Relaxed structures: Mn7Ni

Biaxial strain was applied to Mn7Ni in the (001) plane. Positive strain is tensile. The atoms and the rest of the lattice relaxed, so that the only stress is the imposed one.

Mn7Ni (Pmmm), +1.5% biaxial strain in the (001) plane, spin-polarized, relaxed in PBEsol (doubtful):
{"group": "Pmmm", "cell": {"a": 2.509, "b": 5.014, "c": 6.813}, "sites": [["Mn", "1b", 0.5, 0, 0], ["Mn", "1d", 0.5, 0, 0.5], ["Mn", "1h", 0.5, 0.5, 0.5], ["Mn", "4u", 0, 0.2509, 0.2527], ["Ni", "1f", 0.5, 0.5, 0]]}

Mn7Ni (Pmmm), +3% biaxial strain in the (001) plane, spin-polarized, relaxed in PBEsol (doubtful):
{"group": "Pmmm", "cell": {"a": 2.546, "b": 5.088, "c": 6.719}, "sites": [["Mn", "1b", 0.5, 0, 0], ["Mn", "1d", 0.5, 0, 0.5], ["Mn", "1h", 0.5, 0.5, 0.5], ["Mn", "4u", 0, 0.2513, 0.2529], ["Ni", "1f", 0.5, 0.5, 0]]}

Mn7Ni (Pmmm), +4.5% biaxial strain in the (001) plane, spin-polarized, relaxed in PBEsol (doubtful):
{"group": "Pmmm", "cell": {"a": 2.583, "b": 5.162, "c": 6.626}, "sites": [["Mn", "1b", 0.5, 0, 0], ["Mn", "1d", 0.5, 0, 0.5], ["Mn", "1h", 0.5, 0.5, 0.5], ["Mn", "4u", 0, 0.2515, 0.2532], ["Ni", "1f", 0.5, 0.5, 0]]}

Mn7Ni (Pmmm), +4.5% biaxial strain in the (001) plane, other dimensions held, spin-polarized, relaxed in PBEsol (doubtful):
{"group": "Pmmm", "cell": {"a": 2.583, "b": 5.162, "c": 6.906}, "sites": [["Mn", "1b", 0.5, 0, 0], ["Mn", "1d", 0.5, 0, 0.5], ["Mn", "1h", 0.5, 0.5, 0.5], ["Mn", "4u", 0, 0.2523, 0.2524], ["Ni", "1f", 0.5, 0.5, 0]]}
